Crystal record: MgAu2TiGe2 (R3m)

The starting structure is that of ScAuSn (F-43m), with Sn replaced by Ge and Sc replaced by equal parts of Mg and Ti in one ordered arrangement.

How was it computed?
We optimised the atoms and lattice with plane-wave PBEsol in VASP, keeping the symmetry. For comparison we relaxed it with the machine-learned potential PET-OMat-S.

Computing times, on virtual CPUs of a shared server
Method | k-points | One run
PBEsol (VASP) | 7×7×7 | 1.8 min on 1 CPU
PET-OMat-S | n/a | under 1 s on 1 CPU
One run is the wall time to compute the 6-atom cell from scratch, at fixed geometry with those k-points, plus any analysis of its bands, orbitals and charges, which differs between methods.

Where are the atoms?
{"space_group": "R3m (No. 160, hexagonal axes)", "abc_angstrom": [4.287, 4.287, 21.251], "angles": [90, 90, 120], "sites": [["Mg", "3a", 0, 0, 0.7509], ["Ti", "3a", 0, 0, 0.2511], ["Ge", "3a", 0, 0, 0.9987], ["Ge", "3a", 0, 0, 0.4993], ["Au", "3a", 0, 0, 0.877], ["Au", "3a", 0, 0, 0.3731]]}

What does the calculation predict?
Property | Method and value
Formation energy (eV/atom) | PBEsol gives −0.365, PET-OMat-S gives −0.321
Bulk modulus (GPa) | PBEsol gives 108
Shear modulus (GPa) | PBEsol gives 37

What is known of its stability?
At 0 K, PBEsol finds no imaginary vibration at the zone centre, though PET-OMat-S finds almost no stiffness against one strain.